Computed properties of Mg2ZnCd5O8 (Cm)

Mg2ZnCd5O8 was derived from MgZn3O4 (Cmc21; itself made from ZnO by substitution) by replacing 83.3% of the Zn by Cd in an ordered pattern.

Structure relaxed by r2SCAN in the program VASP. Also run on that structure: the hybrid HSE06@PBE (GPAW). Relaxed separately: PBEsol (Quantum ESPRESSO).

Computing times, on virtual CPUs of a shared server
Method | k-points | One run
r2SCAN (VASP) | 5×5×5 | not given
PBEsol (Quantum ESPRESSO) | 5×5×5 | 6 min on 8 CPUs
r2SCAN+rVV10 (VASP) | 5×5×5 | not given
HSE06@PBE (GPAW) | 3×3×3 | not given
One run is the wall time to compute the 16-atom cell from scratch, at fixed geometry with those k-points, plus any analysis of its bands, orbitals and charges, which differs between methods.

Monoclinic, Cm (No. 8), with a = 12.157 Å, b = 6.937 Å, c = 5.522 Å, β = 90.4°
O 4b (0.3376, 0.230, 0.101), 4b (0.1560, 0.254, 0.596), 2a (0.5679, 0, 0.143), 2a (0.4323, 0, 0.644), 2a (0.0860, 0, 0.150), 2a (0.9296, 0, 0.604)
Mg 2a (0.5798, 0, 0.499), 2a (0.4193, 0, 0.999)
Cd 4b (0.3335, 0.242, 0.504), 4b (0.1632, 0.256, 0.001), 2a (0.9194, 0, 0.006)
Zn 2a (0.0852, 0, 0.505)

Mg has 4 O at 1.96 to 2.01 Å; Zn has 4 O at 1.96 to 2.02 Å; Cd has 4 O at 2.17 to 2.24 Å.

Property | r2SCAN | HSE06@PBE | PBEsol
Band gap (eV) | 0.90 | 1.90 | 0.43
Formation energy (eV/atom) | −1.666 | n/a | −1.471
Volume per atom (Å³) | 14.55 | n/a | 14.43
Harmonic-mean electron mass (m_e) | 0.188 | n/a | 0.120
Harmonic-mean hole mass (m_e) | 0.68 | n/a | 0.43

In r2SCAN the gap is direct; the valence edge is mainly O p; the conduction edge is mainly Cd s and O s.

At 0 K, the machine-learned potential MACE-MPA-0 finds no imaginary vibration in a supercell of 32 atoms. Its r2SCAN energy of mixing from MgZn3O4 and MgCd3O4 in the Cmc21 structure is +7 meV/atom.